Relaxed structures: Co4HfZrSi4

Films of Co4HfZrSi4 with (010) faces were cut to different thicknesses. Each has the bulk's composition, and bare surfaces. Indices refer to the conventional cell of the ordered crystal (C2/m). On the tetragonal axes of the simpler crystal in which Zr and Hf aren't told apart, (010) is of the type {100}. The in-plane lattice was held at the bulk's, and all atoms relaxed.

Co4HfZrSi4 (C2/m), relaxed in r2SCAN:
{"group": "C2/m", "cell": {"a": 10.27, "b": 3.708, "c": 7.417, "beta": 111.16}, "sites": [["Co", "4i", 0.2495, 0.5, 0.1243], ["Co", "4i", 0.2496, 0, 0.3744], ["Hf", "2a", 0, 0, 0], ["Si", "4i", 0.122, 0.5, 0.8113], ["Si", "4i", 0.1224, 0.5, 0.3109], ["Zr", "2c", 0, 0, 0.5]]}

The (010) surface of Co4HfZrSi4 (C2/m), 3.7 Å film, relaxed in r2SCAN:
20
Lattice="7.4172 0 0 -3.7074 9.578 0 0 0 14.848" pbc="T T F"
Si 5.553 1.337 6.195
Si 1.864 1.361 6.197
Si -1.843 8.241 6.195
Si 1.846 8.216 6.197
Co -0.008 2.456 6.579
Co 3.717 2.491 6.571
Co -0.007 7.087 6.571
Co 3.718 7.122 6.579
Hf -1.854 4.789 7.236
Zr 1.855 4.789 7.178
Hf 0 0 7.612
Zr 3.709 0 7.67
Co 1.847 2.298 8.277
Co 5.572 2.333 8.269
Co -1.862 7.245 8.269
Co 1.863 7.28 8.277
Si 3.7 3.427 8.651
Si 0.011 3.452 8.653
Si 3.699 6.126 8.653
Si 0.01 6.15 8.651

The (010) surface of Co4HfZrSi4 (C2/m), 5.5 Å film, relaxed in r2SCAN:
30
Lattice="7.4172 0 0 -3.7074 9.578 0 0 0 16.696" pbc="T T F"
Si 1.858 1.246 6.342
Si 1.851 8.332 6.342
Si 5.562 1.195 6.366
Si -1.852 8.382 6.366
Co -0.016 2.392 6.545
Co 3.728 2.411 6.532
Co -0.018 7.167 6.532
Co 3.726 7.186 6.545
Hf -1.854 4.789 6.747
Zr 1.855 4.789 6.699
Hf 0 0 8.348
Zr 3.709 0 8.348
Co 1.854 2.298 8.348
Co 5.566 2.309 8.348
Si 0.006 3.582 8.348
Si 3.705 3.577 8.348
Si 0.005 6.001 8.348
Si 3.704 5.996 8.348
Co -1.856 7.269 8.348
Co 1.856 7.28 8.348
Hf -1.854 4.789 9.949
Zr 1.855 4.789 9.997
Co -0.016 2.392 10.151
Co 3.728 2.411 10.164
Co -0.018 7.167 10.164
Co 3.726 7.186 10.151
Si 5.562 1.195 10.33
Si -1.852 8.382 10.33
Si 1.858 1.246 10.354
Si 1.851 8.332 10.354

The (010) surface of Co4HfZrSi4 (C2/m), 5.5 Å film, relaxed in PBEsol:
30
Lattice="7.3931 0 0 -3.6953 9.5574 0 0 0 16.696" pbc="T T F"
Si 1.856 1.248 6.343
Si 1.842 8.309 6.343
Si 5.542 1.186 6.367
Si -1.844 8.371 6.367
Co -0.019 2.387 6.547
Co 3.72 2.412 6.532
Co -0.023 7.145 6.532
Co 3.717 7.17 6.547
Hf -1.848 4.779 6.74
Zr 1.849 4.779 6.704
Hf 0 0 8.348
Zr 3.697 0 8.348
Co 1.849 2.294 8.348
Co 5.547 2.3 8.348
Si 0.006 3.579 8.348
Si 3.693 3.575 8.348
Si 0.005 5.982 8.348
Si 3.692 5.978 8.348
Co -1.85 7.258 8.348
Co 1.849 7.263 8.348
Hf -1.848 4.779 9.956
Zr 1.849 4.779 9.992
Co -0.019 2.387 10.149
Co 3.717 7.17 10.149
Co 3.72 2.412 10.164
Co -0.023 7.145 10.164
Si 5.542 1.186 10.329
Si -1.844 8.371 10.329
Si 1.856 1.248 10.353
Si 1.842 8.309 10.353

The (010) surface of Co4HfZrSi4 (C2/m), 7.4 Å film, relaxed in r2SCAN:
40
Lattice="7.4172 0 0 -3.7074 9.578 0 0 0 18.544" pbc="T T F"
Si 1.854 1.276 6.333
Si 1.855 8.302 6.333
Si 5.564 1.221 6.361
Si -1.854 8.357 6.361
Co 3.73 2.44 6.54
Co -0.02 7.138 6.54
Co -0.02 2.424 6.55
Co 3.73 7.154 6.55
Zr 1.855 4.789 6.719
Hf -1.854 4.789 6.776
Hf 0 0 8.217
Zr 3.709 0 8.204
Co 1.853 2.377 8.326
Co 5.564 2.392 8.336
Co -1.854 7.186 8.336
Co 1.857 7.201 8.326
Si 0.006 3.614 8.392
Si 3.704 3.612 8.393
Si 0.006 5.966 8.393
Si 3.704 5.964 8.392
Si 1.86 1.177 10.151
Si 5.557 1.175 10.152
Co 0 2.397 10.208
Co 3.71 2.412 10.218
Co 0 7.166 10.218
Co 3.71 7.181 10.208
Si -1.848 8.403 10.152
Si 1.85 8.401 10.151
Hf -1.854 4.789 10.327
Zr 1.855 4.789 10.34
Hf 0 0 11.768
Zr 3.709 0 11.825
Co 1.834 2.349 12.004
Co 5.583 2.365 11.994
Co -1.873 7.213 11.994
Co 1.876 7.229 12.004
Si 3.709 3.513 12.211
Si 0 3.568 12.183
Si 3.71 6.01 12.183
Si 0.001 6.065 12.211

The (010) surface of Co4HfZrSi4 (C2/m), 7.4 Å film, relaxed in PBEsol:
40
Lattice="7.3931 0 0 -3.6953 9.5574 0 0 0 18.544" pbc="T T F"
Si 1.85 1.269 6.335
Si 1.848 8.288 6.335
Si 5.544 1.218 6.36
Si -1.846 8.34 6.36
Co 3.717 2.441 6.548
Co -0.019 7.116 6.548
Co -0.019 2.424 6.558
Co 3.717 7.133 6.558
Zr 1.849 4.779 6.732
Hf -1.848 4.779 6.777
Hf 0 0 8.219
Zr 3.697 0 8.209
Co 1.847 2.371 8.322
Co 5.545 2.387 8.331
Co -1.847 7.17 8.331
Co 1.851 7.186 8.322
Si 0.007 3.611 8.403
Si 3.69 3.609 8.403
Si 0.008 5.948 8.403
Si 3.691 5.946 8.403
Si 1.855 1.17 10.141
Si 5.539 1.168 10.141
Si -1.841 8.39 10.141
Si 1.842 8.388 10.141
Co 0 2.392 10.213
Co 3.699 2.407 10.222
Co -0.001 7.15 10.222
Co 3.698 7.166 10.213
Hf -1.848 4.779 10.325
Zr 1.849 4.779 10.335
Hf 0 0 11.767
Zr 3.697 0 11.812
Co 1.829 2.338 11.996
Co 5.564 2.354 11.986
Co -1.867 7.203 11.986
Co 1.869 7.22 11.996
Si 3.696 3.51 12.209
Si 0.001 3.561 12.184
Si 0.002 6.048 12.209
Si 3.696 5.996 12.184
